Crystal record: V3TaN (Pm-3m)

This crystal was modelled from Ti3TaN (Pm-3m) by replacing Ti by V.

Our DFT code relaxed the cell in r2SCAN, with our DFT code's soft PAW datasets, plane waves to 500 eV, Gaussian smearing of 0.1 eV. A copy was also relaxed with the hybrid HSE06 (our DFT code).

Computing times, on virtual CPUs of a shared AMD EPYC server
Method | k-points | One run
r2SCAN (our DFT code) | 9×9×9 | 18 s on 1 CPU
r2SCAN+SOC (our DFT code) | 9×9×9 | 60 s on 1 CPU
HISS+SOC (our DFT code) | 7×7×7 | 1.9 min on 8 CPUs
HSE06 (our DFT code) | 7×7×7 | 31 s on 2 CPUs
PBEsol+DMFT (w2dynamics) | 16×16×16 | not given
One run is the wall time to compute the 5-atom cell from scratch, at fixed geometry with those k-points, plus any analysis of its bands, orbitals and charges, which differs between methods. DMFT's k-points and times are for primitive cells, which can have fewer atoms, and one run covers its bands and all the iterations of its loop.

The plasma energy is the unscreened one, from the bands' slopes on the Fermi surface, which was sampled on a fine grid of its own, and not on the k-mesh. It is not the plasmon's energy, which is shifted by transitions between bands. Among metals that have been measured, Drude fits to optical data mostly come within 10% of such values for simple and noble metals. They are up to about 40% lower for transition metals and their compounds, and lower still for strongly correlated ones. Spin-orbit coupling can matter with Ta: in tests on metals with 5d elements, it lowered the plasma energy by 5% typically and 17% at most. The product ρλ of resistivity and mean free path follows from the Fermi surface alone, which was sampled on a fine grid of its own, and not on the k-mesh. It assumes one mean free path λ for all electrons, and gives neither ρ nor λ by itself. The smaller it is, the less resistivity a thin film's or wire's surfaces add. As a guide to real films it is rough: among metals that have been measured, fits to resistivity against thickness match it for some, and are larger for most, at times tenfold. Spin-orbit coupling can matter with Ta: in tests on W and Pt, it raised ρλ by 10 to 25%. HSE06 tends to make a metal's bands too wide and its moments too large, so a GGA is often nearer to measurement.

The crystal is cubic (Pm-3m). Its primitive cell in JSON:
{"lattice_angstrom": [[3.9804, 0.0, 0.0], [0.0, 3.9804, 0.0], [0.0, 0.0, 3.9804]], "species": ["N", "V", "V", "V", "Ta"], "fractional": [[0.5, 0.5, 0.5], [0.0, 0.5, 0.5], [0.5, 0.0, 0.5], [0.5, 0.5, 0.0], [0.0, 0.0, 0.0]]}

Formation energy (eV/atom): r2SCAN gives −0.539, HSE06 gives −0.526
Volume per atom (Å³): r2SCAN gives 12.61, HSE06 gives 12.39
Drude plasma energy (mean over directions), in eV: r2SCAN gives 4.79
Resistivity times mean free path, ρλ (mean over directions), in 10⁻¹⁶ Ω m²: r2SCAN gives 8.1

It has no band gap in r2SCAN, and the states at the Fermi level are mainly V d. It has none in HISS+SOC or HSE06 either. Dynamical mean-field theory (PBEsol+DMFT in w2dynamics; U = 5.8 eV and J = 0.64 eV on V d; a static U of 6 eV on N p) describes the paramagnet at 600 K. Such results depend on U and J, and some true Mott insulators stay metals. The paramagnet is a Fermi liquid. It has a mass enhancement of 1.3 and no large unscreened d moment.

At 0 K, PBEsol in our DFT code finds an imaginary vibration in a supercell of 1080 atoms, which may only come from too few k-points, though SG4 in the program VASP finds no imaginary vibration at the zone centre.